Relaxed structures: Zr2CoNiSi2

A uniaxial stress strained Zr2CoNiSi2 along [100]. Positive strain is tensile. Indices refer to the conventional cell of the ordered crystal (C2/m). The atoms and the rest of the lattice relaxed, so that the only stress is the imposed one.

Zr2CoNiSi2 (C2/m), relaxed in HSE12s:
{"group": "C2/m", "cell": {"a": 9.672, "b": 3.541, "c": 5.108, "beta": 90.21}, "sites": [["Co", "2c", 0, 0, 0.5], ["Ni", "2a", 0, 0, 0], ["Si", "4i", 0.082, 0.5, 0.2538], ["Zr", "4i", 0.2036, 0.5, 0.7491]]}

Zr2CoNiSi2 (C2/m), -1.5% uniaxial strain along [100], relaxed in r2SCAN:
{"group": "C2/m", "cell": {"a": 9.484, "b": 3.623, "c": 5.091, "beta": 90.26}, "sites": [["Co", "2c", 0, 0, 0.5], ["Ni", "2a", 0, 0, 0], ["Si", "4i", 0.0809, 0.5, 0.7445], ["Zr", "4i", 0.2069, 0.5, 0.2506]]}

Zr2CoNiSi2 (C2/m), -1.5% uniaxial strain along [100], relaxed in PBEsol:
{"group": "C2/m", "cell": {"a": 9.407, "b": 3.618, "c": 5.056, "beta": 90.28}, "sites": [["Co", "2c", 0, 0, 0.5], ["Ni", "2a", 0, 0, 0], ["Si", "4i", 0.081, 0.5, 0.7447], ["Zr", "4i", 0.2077, 0.5, 0.2505]]}

Zr2CoNiSi2 (C2/m), -1.5% uniaxial strain along [100], relaxed in HSE06:
{"group": "C2/m", "cell": {"a": 9.487, "b": 3.595, "c": 5.092, "beta": 90.2}, "sites": [["Co", "2c", 0, 0, 0.5], ["Ni", "2a", 0, 0, 0], ["Si", "4i", 0.0812, 0.5, 0.743], ["Zr", "4i", 0.2058, 0.5, 0.2503]]}

Zr2CoNiSi2 (C2/m), -1.5% uniaxial strain along [100], relaxed in HSE12s:
{"group": "C2/m", "cell": {"a": 9.528, "b": 3.564, "c": 5.108, "beta": 90.2}, "sites": [["Co", "2c", 0, 0, 0.5], ["Ni", "2a", 0, 0, 0], ["Si", "4i", 0.082, 0.5, 0.2544], ["Zr", "4i", 0.2043, 0.5, 0.749]]}

Zr2CoNiSi2 (C2/m), -0.75% uniaxial strain along [100], relaxed in r2SCAN:
{"group": "C2/m", "cell": {"a": 9.556, "b": 3.612, "c": 5.09, "beta": 90.25}, "sites": [["Co", "2c", 0, 0, 0.5], ["Ni", "2a", 0, 0, 0], ["Si", "4i", 0.0808, 0.5, 0.7446], ["Zr", "4i", 0.2066, 0.5, 0.2506]]}

Zr2CoNiSi2 (C2/m), -0.75% uniaxial strain along [100], relaxed in PBEsol:
{"group": "C2/m", "cell": {"a": 9.479, "b": 3.607, "c": 5.055, "beta": 90.26}, "sites": [["Co", "2c", 0, 0, 0.5], ["Ni", "2a", 0, 0, 0], ["Si", "4i", 0.0809, 0.5, 0.7449], ["Zr", "4i", 0.2075, 0.5, 0.2505]]}

Zr2CoNiSi2 (C2/m), -0.75% uniaxial strain along [100], relaxed in HSE06:
{"group": "C2/m", "cell": {"a": 9.559, "b": 3.584, "c": 5.091, "beta": 90.18}, "sites": [["Co", "2c", 0, 0, 0.5], ["Ni", "2a", 0, 0, 0], ["Si", "4i", 0.0811, 0.5, 0.7432], ["Zr", "4i", 0.2055, 0.5, 0.2504]]}

Zr2CoNiSi2 (C2/m), -0.75% uniaxial strain along [100], relaxed in HSE12s:
{"group": "C2/m", "cell": {"a": 9.6, "b": 3.552, "c": 5.108, "beta": 90.21}, "sites": [["Co", "2c", 0, 0, 0.5], ["Ni", "2a", 0, 0, 0], ["Si", "4i", 0.082, 0.5, 0.2541], ["Zr", "4i", 0.2039, 0.5, 0.749]]}

Zr2CoNiSi2 (C2/m), +0.75% uniaxial strain along [100], relaxed in r2SCAN:
{"group": "C2/m", "cell": {"a": 9.701, "b": 3.59, "c": 5.088, "beta": 90.22}, "sites": [["Co", "2c", 0, 0, 0.5], ["Ni", "2a", 0, 0, 0], ["Si", "4i", 0.0807, 0.5, 0.7449], ["Zr", "4i", 0.2059, 0.5, 0.2507]]}

Zr2CoNiSi2 (C2/m), +0.75% uniaxial strain along [100], relaxed in PBEsol:
{"group": "C2/m", "cell": {"a": 9.622, "b": 3.584, "c": 5.052, "beta": 90.23}, "sites": [["Co", "2c", 0, 0, 0.5], ["Ni", "2a", 0, 0, 0], ["Si", "4i", 0.0808, 0.5, 0.7451], ["Zr", "4i", 0.2068, 0.5, 0.2506]]}

Zr2CoNiSi2 (C2/m), +0.75% uniaxial strain along [100], relaxed in HSE06:
{"group": "C2/m", "cell": {"a": 9.703, "b": 3.56, "c": 5.091, "beta": 90.14}, "sites": [["Co", "2c", 0, 0, 0.5], ["Ni", "2a", 0, 0, 0], ["Si", "4i", 0.0812, 0.5, 0.7437], ["Zr", "4i", 0.2048, 0.5, 0.2505]]}

Zr2CoNiSi2 (C2/m), +0.75% uniaxial strain along [100], relaxed in HSE12s:
{"group": "C2/m", "cell": {"a": 9.745, "b": 3.53, "c": 5.107, "beta": 90.21}, "sites": [["Co", "2c", 0, 0, 0.5], ["Ni", "2a", 0, 0, 0], ["Si", "4i", 0.082, 0.5, 0.2536], ["Zr", "4i", 0.2033, 0.5, 0.7491]]}

Zr2CoNiSi2 (C2/m), +1.5% uniaxial strain along [100], relaxed in r2SCAN:
{"group": "C2/m", "cell": {"a": 9.773, "b": 3.579, "c": 5.087, "beta": 90.21}, "sites": [["Co", "2c", 0, 0, 0.5], ["Ni", "2a", 0, 0, 0], ["Si", "4i", 0.0808, 0.5, 0.7451], ["Zr", "4i", 0.2056, 0.5, 0.2507]]}

Zr2CoNiSi2 (C2/m), +1.5% uniaxial strain along [100], relaxed in PBEsol:
{"group": "C2/m", "cell": {"a": 9.694, "b": 3.573, "c": 5.052, "beta": 90.22}, "sites": [["Co", "2c", 0, 0, 0.5], ["Ni", "2a", 0, 0, 0], ["Si", "4i", 0.0808, 0.5, 0.7453], ["Zr", "4i", 0.2065, 0.5, 0.2506]]}

Zr2CoNiSi2 (C2/m), +1.5% uniaxial strain along [100], relaxed in HSE06:
{"group": "C2/m", "cell": {"a": 9.776, "b": 3.548, "c": 5.091, "beta": 90.13}, "sites": [["Co", "2c", 0, 0, 0.5], ["Ni", "2a", 0, 0, 0], ["Si", "4i", 0.0813, 0.5, 0.744], ["Zr", "4i", 0.2044, 0.5, 0.2506]]}

Zr2CoNiSi2 (C2/m), +1.5% uniaxial strain along [100], relaxed in HSE12s:
{"group": "C2/m", "cell": {"a": 9.818, "b": 3.52, "c": 5.106, "beta": 90.21}, "sites": [["Co", "2c", 0, 0, 0.5], ["Ni", "2a", 0, 0, 0], ["Si", "4i", 0.0821, 0.5, 0.2535], ["Zr", "4i", 0.203, 0.5, 0.7491]]}

Zr2CoNiSi2 (C2/m), +1.5% uniaxial strain along [100], other dimensions held, relaxed in r2SCAN:
{"group": "C2/m", "cell": {"a": 9.773, "b": 3.601, "c": 5.089, "beta": 90.23}, "sites": [["Co", "2c", 0, 0, 0.5], ["Ni", "2a", 0, 0, 0], ["Si", "4i", 0.0804, 0.5, 0.7448], ["Zr", "4i", 0.206, 0.5, 0.2507]]}

Zr2CoNiSi2 (C2/m), +1.5% uniaxial strain along [100], other dimensions held, relaxed in PBEsol:
{"group": "C2/m", "cell": {"a": 9.694, "b": 3.596, "c": 5.053, "beta": 90.25}, "sites": [["Co", "2c", 0, 0, 0.5], ["Ni", "2a", 0, 0, 0], ["Si", "4i", 0.0805, 0.5, 0.745], ["Zr", "4i", 0.207, 0.5, 0.2506]]}

Zr2CoNiSi2 (C2/m), +1.5% uniaxial strain along [100], other dimensions held, relaxed in HSE06:
{"group": "C2/m", "cell": {"a": 9.776, "b": 3.572, "c": 5.09, "beta": 90.17}, "sites": [["Co", "2c", 0, 0, 0.5], ["Ni", "2a", 0, 0, 0], ["Si", "4i", 0.0809, 0.5, 0.7436], ["Zr", "4i", 0.2048, 0.5, 0.2505]]}

Zr2CoNiSi2 (C2/m), +1.5% uniaxial strain along [100], other dimensions held, relaxed in HSE12s:
{"group": "C2/m", "cell": {"a": 9.818, "b": 3.54, "c": 5.109, "beta": 90.2}, "sites": [["Co", "2c", 0, 0, 0.5], ["Ni", "2a", 0, 0, 0], ["Si", "4i", 0.0818, 0.5, 0.2537], ["Zr", "4i", 0.2032, 0.5, 0.7492]]}
